Crystal record: Zr2WTi2C5 (R-3m)

Zr2WTi2C5 was derived from Zr2WTi2C5 (R-3m; itself made from WTi4C5 by substitution) by rearranging the Ti and W atoms into a pattern of space group R-3m.

How was it computed?
r2SCAN: meta-GGA DFT (our DFT code), gave the structure
HSE06: hybrid DFT (our DFT code), at the r2SCAN geometry
PBEsol: plane-wave DFT (our DFT code), relaxed for itself

Computing times, on virtual CPUs of a shared AMD EPYC server
Method | k-points | One run
r2SCAN (our DFT code) | 11×11×11 | 3.6 min on 4 CPUs
r2SCAN (VASP) | 11×11×11 | not given
PBEsol (our DFT code) | 11×11×11 | 2.5 min on 2 CPUs
HSE06 (our DFT code) | 10×10×10 | 2.3 min on 16 CPUs
One run is the wall time to compute the 20-atom cell from scratch, at fixed geometry with those k-points, plus any analysis of its bands, orbitals and charges, which differs between methods.

The formation energy's elemental references include diamond-cubic C. HSE06 tends to make a metal's bands too wide and its moments too large, so a GGA is often nearer to measurement. The density of states is a broadened average over interpolated bands, and can be 20% or more from the value at the Fermi level itself.

Where are the atoms?
data_Zr2WTi2C5
_symmetry_space_group_name_H-M 'R-3m'
_symmetry_Int_Tables_number 166
_cell_length_a 3.172
_cell_length_b 3.172
_cell_length_c 77.751
_cell_angle_alpha 90
_cell_angle_beta 90
_cell_angle_gamma 120
loop_
_atom_site_label
_atom_site_fract_x
_atom_site_fract_y
_atom_site_fract_z
C1 0 0 0.4482
C2 0 0 0.052
C3 0 0 0.2501
C4 0 0 0.1508
C5 0 0 0.3492
Ti1 0 0 0.0992
W1 0 0 0.4009
Zr1 0 0 0.2003
Zr2 0 0 0.2998
Ti2 0 0 0.5
Ti3 0 0 0

What does the calculation predict?
Property | Method and value
Formation energy (eV/atom) | r2SCAN gives −0.810, PBEsol gives −0.722
Volume per atom (Å³) | r2SCAN gives 11.29, PBEsol gives 11.04
Bulk modulus (GPa) | PBEsol gives 274
Density of states within 0.4 eV of E_F (states/eV per atom) | r2SCAN gives 0.23, HSE06 gives 0.17, PBEsol gives 0.26

It has no band gap in r2SCAN, and the states at the Fermi level are mainly C p, W d and Ti d. It has none in HSE06 either.

What is known of its stability?
At 0 K, the machine-learned potential PET-MAD-S 1.6 finds it unstable, with imaginary vibration in a supercell of 80 atoms (down to 101i cm⁻¹). In r2SCAN another ordering, of space group R-3m, lies 6 meV/atom lower.